Relaxed structures: Ag4In

Biaxial strain was applied to Ag4In in the (0001) plane. Positive strain is tensile. The atoms and the rest of the lattice relaxed, so that the only stress is the imposed one.

Ag4In (P-6m2), +1.2% biaxial strain in the (0001) plane, relaxed in PBEsol:
{"group": "P-6m2", "cell": {"a": 3.023, "c": 22.936}, "sites": [["Ag", "1c", "1/3", "2/3", 0], ["Ag", "1f", "2/3", "1/3", 0.5], ["Ag", "2h", "1/3", "2/3", 0.2071], ["Ag", "2h", "1/3", "2/3", 0.4026], ["Ag", "2i", "2/3", "1/3", 0.305], ["In", "2i", "2/3", "1/3", 0.1042]]}

Ag4In (P-6m2), +2.4% biaxial strain in the (0001) plane, relaxed in PBEsol:
{"group": "P-6m2", "cell": {"a": 3.059, "c": 22.724}, "sites": [["Ag", "1c", "1/3", "2/3", 0], ["Ag", "1f", "2/3", "1/3", 0.5], ["Ag", "2h", "1/3", "2/3", 0.207], ["Ag", "2h", "1/3", "2/3", 0.4025], ["Ag", "2i", "2/3", "1/3", 0.305], ["In", "2i", "2/3", "1/3", 0.1042]]}

Ag4In (P-6m2), +3.6% biaxial strain in the (0001) plane, relaxed in PBEsol:
{"group": "P-6m2", "cell": {"a": 3.095, "c": 22.493}, "sites": [["Ag", "1c", "1/3", "2/3", 0], ["Ag", "1f", "2/3", "1/3", 0.5], ["Ag", "2h", "1/3", "2/3", 0.2068], ["Ag", "2h", "1/3", "2/3", 0.4025], ["Ag", "2i", "2/3", "1/3", 0.3049], ["In", "2i", "2/3", "1/3", 0.1042]]}

Ag4In (P-6m2), +3.6% biaxial strain in the (0001) plane, other dimensions held, relaxed in PBEsol:
{"group": "P-6m2", "cell": {"a": 3.095, "c": 23.174}, "sites": [["Ag", "1c", "1/3", "2/3", 0], ["Ag", "1f", "2/3", "1/3", 0.5], ["Ag", "2h", "1/3", "2/3", 0.208], ["Ag", "2h", "1/3", "2/3", 0.4028], ["Ag", "2i", "2/3", "1/3", 0.3056], ["In", "2i", "2/3", "1/3", 0.1047]]}
